Relaxed structures: GeH3Cl

Hydrostatic pressure was applied to GeH3Cl. The atoms and the lattice relaxed at each pressure.

GeH3Cl (Cmc21), relaxed in LDA (VASP):
{"group": "Cmc2_1", "cell": {"a": 6.727, "b": 5.226, "c": 7.799}, "sites": [["Cl", "4a", 0, 0.3275, 0.7102], ["Ge", "4a", 0, 0.0397, 0.4932], ["H", "4a", 0, 0.2125, 0.0948], ["H", "8b", 0.1938, 0.1125, 0.4009]]}

GeH3Cl (Cmc21), at 1.5 GPa, relaxed in HSE06+D3 (VASP):
{"group": "Cmc2_1", "cell": {"a": 6.805, "b": 5.323, "c": 8.043}, "sites": [["Cl", "4a", 0, 0.3371, 0.7026], ["Ge", "4a", 0, 0.0606, 0.4987], ["H", "4a", 0, 0.1885, 0.0887], ["H", "8b", 0.1865, 0.1208, 0.405]]}

GeH3Cl (Cmc21), at 1.5 GPa, relaxed in rVV10 (our DFT code):
{"group": "Cmc2_1", "cell": {"a": 6.665, "b": 5.268, "c": 7.98}, "sites": [["Cl", "4a", 0, 0.3424, 0.7052], ["Ge", "4a", 0, 0.0508, 0.4959], ["H", "4a", 0, 0.1985, 0.0934], ["H", "8b", 0.1934, 0.1158, 0.4027]]}

GeH3Cl (Cmc21), at 1.5 GPa, relaxed in r2SCAN+D3(BJ) (our DFT code):
{"group": "Cmc2_1", "cell": {"a": 6.672, "b": 5.279, "c": 7.974}, "sites": [["Cl", "4a", 0, 0.3396, 0.7027], ["Ge", "4a", 0, 0.0561, 0.4979], ["H", "4a", 0, 0.1922, 0.0912], ["H", "8b", 0.1902, 0.117, 0.4041]]}

GeH3Cl (Cmc21), at 1.5 GPa, relaxed in rev-vdW-DF2 (CP2K):
{"group": "Cmc2_1", "cell": {"a": 6.701, "b": 5.29, "c": 7.996}, "sites": [["Cl", "4a", 0, 0.3422, 0.7048], ["Ge", "4a", 0, 0.0521, 0.4961], ["H", "4a", 0, 0.1959, 0.0928], ["H", "8b", 0.1918, 0.1163, 0.4031]]}

GeH3Cl (Cmc21), at 3 GPa, relaxed in rVV10 (our DFT code):
{"group": "Cmc2_1", "cell": {"a": 6.517, "b": 5.161, "c": 7.832}, "sites": [["Cl", "4a", 0, 0.3483, 0.7071], ["Ge", "4a", 0, 0.049, 0.4946], ["H", "4a", 0, 0.2022, 0.0965], ["H", "8b", 0.1976, 0.1169, 0.4008]]}

GeH3Cl (Cmc21), at 3 GPa, relaxed in rev-vdW-DF2 (CP2K):
{"group": "Cmc2_1", "cell": {"a": 6.537, "b": 5.176, "c": 7.829}, "sites": [["Cl", "4a", 0, 0.3477, 0.707], ["Ge", "4a", 0, 0.0489, 0.4946], ["H", "4a", 0, 0.201, 0.0965], ["H", "8b", 0.1965, 0.1163, 0.4009]]}

GeH3Cl (Cmc21), at 4.5 GPa, relaxed in HSE06+D3 (VASP):
{"group": "Cmc2_1", "cell": {"a": 6.463, "b": 5.101, "c": 7.706}, "sites": [["Cl", "4a", 0, 0.3465, 0.7065], ["Ge", "4a", 0, 0.0527, 0.496], ["H", "4a", 0, 0.2001, 0.0963], ["H", "8b", 0.1962, 0.1185, 0.4005]]}

GeH3Cl (Cmc21), at 4.5 GPa, relaxed in rVV10 (our DFT code):
{"group": "Cmc2_1", "cell": {"a": 6.407, "b": 5.087, "c": 7.721}, "sites": [["Cl", "4a", 0, 0.3522, 0.7083], ["Ge", "4a", 0, 0.0471, 0.4935], ["H", "4a", 0, 0.205, 0.0992], ["H", "8b", 0.2008, 0.1171, 0.3994]]}

GeH3Cl (Cmc21), at 4.5 GPa, relaxed in r2SCAN+D3(BJ) (our DFT code):
{"group": "Cmc2_1", "cell": {"a": 6.389, "b": 5.076, "c": 7.683}, "sites": [["Cl", "4a", 0, 0.3495, 0.7064], ["Ge", "4a", 0, 0.0513, 0.4954], ["H", "4a", 0, 0.2008, 0.0974], ["H", "8b", 0.1983, 0.1174, 0.4003]]}

GeH3Cl (Cmc21), at 4.5 GPa, relaxed in rev-vdW-DF2 (CP2K):
{"group": "Cmc2_1", "cell": {"a": 6.423, "b": 5.092, "c": 7.705}, "sites": [["Cl", "4a", 0, 0.3512, 0.7086], ["Ge", "4a", 0, 0.0461, 0.4933], ["H", "4a", 0, 0.2047, 0.0992], ["H", "8b", 0.1999, 0.1165, 0.3994]]}

GeH3Cl (Cmc21), at 6 GPa, relaxed in HSE06+D3 (VASP):
{"group": "Cmc2_1", "cell": {"a": 6.35, "b": 5.026, "c": 7.607}, "sites": [["Cl", "4a", 0, 0.3486, 0.7078], ["Ge", "4a", 0, 0.0493, 0.4947], ["H", "4a", 0, 0.2046, 0.0985], ["H", "8b", 0.1997, 0.1179, 0.3995]]}

GeH3Cl (Cmc21), at 6 GPa, relaxed in rVV10 (our DFT code):
{"group": "Cmc2_1", "cell": {"a": 6.324, "b": 5.024, "c": 7.628}, "sites": [["Cl", "4a", 0, 0.3552, 0.7093], ["Ge", "4a", 0, 0.0456, 0.4925], ["H", "4a", 0, 0.207, 0.1014], ["H", "8b", 0.2033, 0.1177, 0.3983]]}

GeH3Cl (Cmc21), at 6 GPa, relaxed in r2SCAN+D3(BJ) (our DFT code):
{"group": "Cmc2_1", "cell": {"a": 6.304, "b": 5.007, "c": 7.583}, "sites": [["Cl", "4a", 0, 0.3525, 0.7079], ["Ge", "4a", 0, 0.0496, 0.4944], ["H", "4a", 0, 0.2036, 0.0994], ["H", "8b", 0.2009, 0.1182, 0.3991]]}

GeH3Cl (Cmc21), at 6 GPa, relaxed in LDA (VASP):
{"group": "Cmc2_1", "cell": {"a": 6.244, "b": 4.883, "c": 7.343}, "sites": [["Cl", "4a", 0, 0.3488, 0.7151], ["Ge", "4a", 0, 0.031, 0.4867], ["H", "4a", 0, 0.2225, 0.1085], ["H", "8b", 0.2087, 0.1169, 0.3948]]}

GeH3Cl (Cmc21), at 6 GPa, relaxed in rev-vdW-DF2 (CP2K):
{"group": "Cmc2_1", "cell": {"a": 6.334, "b": 5.027, "c": 7.606}, "sites": [["Cl", "4a", 0, 0.3541, 0.7098], ["Ge", "4a", 0, 0.0439, 0.4921], ["H", "4a", 0, 0.2074, 0.1016], ["H", "8b", 0.2026, 0.1167, 0.3982]]}
